In4PBiSb2 (R3m)

This crystal was built from B4PAsSb2 (R3m; itself made from BAs by substitution) by replacing As by Bi, then replacing B by In.

r2SCAN: meta-GGA DFT (our DFT code), gave the structure
PBEsol: plane-wave DFT (our DFT code), relaxed for itself
PET-MAD-S 1.6: machine-learned potential, relaxed for itself

Computing times, on virtual CPUs of a shared AMD EPYC server
Method | k-points | One run
r2SCAN (our DFT code) | 10×10×10 | 3.9 min on 2 CPUs
r2SCAN (VASP) | 10×10×10 | not given
PBEsol (our DFT code) | 10×10×10 | 4.2 min on 1 CPU
rSCAN (VASP) | 10×10×10 | not given
TASK (VASP) | 10×10×10 | not given
HSE06 (our DFT code) | 10×10×10 | 4.4 min on 16 CPUs
PET-MAD-S 1.6 | n/a | under 1 s on 1 CPU
One run is the wall time to compute the 8-atom cell from scratch, at fixed geometry with those k-points, plus any analysis of its bands, orbitals and charges, which differs between methods.

The formation energy's elemental references include orthorhombic P. The density of states is a broadened average over interpolated bands, and can be 20% or more from the value at the Fermi level itself.

The crystal is trigonal (R3m). Its primitive cell in JSON:
{"lattice_angstrom": [[2.2773, 0.0, 3.9444], [2.2773, 0.0, -3.9444], [-2.2773, 14.9302, 1.3148]], "species": ["In", "In", "In", "In", "P", "Bi", "Sb", "Sb"], "fractional": [[0.057, 0.1141, 0.1711], [0.8091, 0.6181, 0.4272], [0.5655, 0.131, 0.6965], [0.3178, 0.6356, 0.9534], [0.9997, 0.9994, 0.9992], [0.5006, 0.0012, 0.5019], [0.7461, 0.4921, 0.2382], [0.2542, 0.5084, 0.7626]]}

Property | Method and value
Formation energy (eV/atom) | r2SCAN gives −0.182, PBEsol gives −0.026, PET-MAD-S 1.6 gives −0.183
Volume per atom (Å³) | r2SCAN gives 33.53, PBEsol gives 32.98, PET-MAD-S 1.6 gives 33.30
Bulk modulus (GPa) | PET-MAD-S 1.6 gives 44
Density of states at E_F (states/eV per atom) | r2SCAN gives 0.06, PBEsol gives 0.08

It has no band gap in r2SCAN. It has none in HSE06 either.

At 0 K, PET-MAD-S 1.6 finds no imaginary vibration in a supercell of 32 atoms.